Relaxed structures: SiGe

Biaxial strain was applied to SiGe in the (110) plane. Positive strain is tensile. The atoms and the rest of the lattice relaxed, so that the only stress is the imposed one.

SiGe (F-43m), -1.2% biaxial strain in the (110) plane, relaxed in PBE (GPAW):
{"group": "Imm2", "cell": {"a": 3.921, "b": 3.991, "c": 5.545}, "sites": [["Ge", "2b", 0, 0.5, 0.7512], ["Si", "2a", 0, 0, 0.9988]]}

SiGe (F-43m), +1.2% biaxial strain in the (110) plane, relaxed in PBE (GPAW):
{"group": "Imm2", "cell": {"a": 3.949, "b": 4.016, "c": 5.68}, "sites": [["Ge", "2b", 0, 0.5, 0.249], ["Si", "2a", 0, 0, 0.001]]}

SiGe (F-43m), +2.4% biaxial strain in the (110) plane, relaxed in PBE (GPAW):
{"group": "Imm2", "cell": {"a": 3.932, "b": 4.064, "c": 5.747}, "sites": [["Ge", "2b", 0, 0.5, 0.2483], ["Si", "2a", 0, 0, 0.0017]]}

SiGe (F-43m), +2.4% biaxial strain in the (110) plane, other dimensions held, relaxed in PBE (GPAW):
{"group": "Imm2", "cell": {"a": 3.969, "b": 4.064, "c": 5.747}, "sites": [["Ge", "2b", 0, 0.5, 0.2488], ["Si", "2a", 0, 0, 0.0012]]}
